Relaxed structures: Hf4CN3

The amount of P in Hf4CN3 was varied, by putting it in place of one C atom in cells of 64 and 32 atoms. In each cell the atoms and the lattice relaxed.

P substituting for C in Hf4CN3 (Pm-3m), 12.5% P, relaxed in PBE (VASP):
{"group": "Pm-3m", "cell": {"a": 9.172}, "sites": [["C", "1b", 0.5, 0.5, 0.5], ["C", "3c", 0, 0.5, 0.5], ["C", "3d", 0, 0, 0.5], ["Hf", "6e", 0, 0, 0.2652], ["Hf", "6f", 0.2522, 0.5, 0.5], ["Hf", "8g", 0.2496, 0.2496, 0.2496], ["Hf", "12h", 0, 0.2503, 0.5], ["N", "12i", 0, 0.2515, 0.2515], ["N", "12j", 0.2504, 0.2504, 0.5], ["P", "1a", 0, 0, 0]]}

P substituting for C in Hf4CN3 (Pm-3m), 25% P, relaxed in PBE (VASP):
{"group": "Im-3m", "cell": {"a": 9.213}, "sites": [["C", "6b", 0, 0, 0.5], ["Hf", "8c", 0.25, 0.25, 0.25], ["Hf", "12d", 0, 0.25, 0.5], ["Hf", "12e", 0, 0, 0.2637], ["N", "24h", 0, 0.2512, 0.2512], ["P", "2a", 0, 0, 0]]}
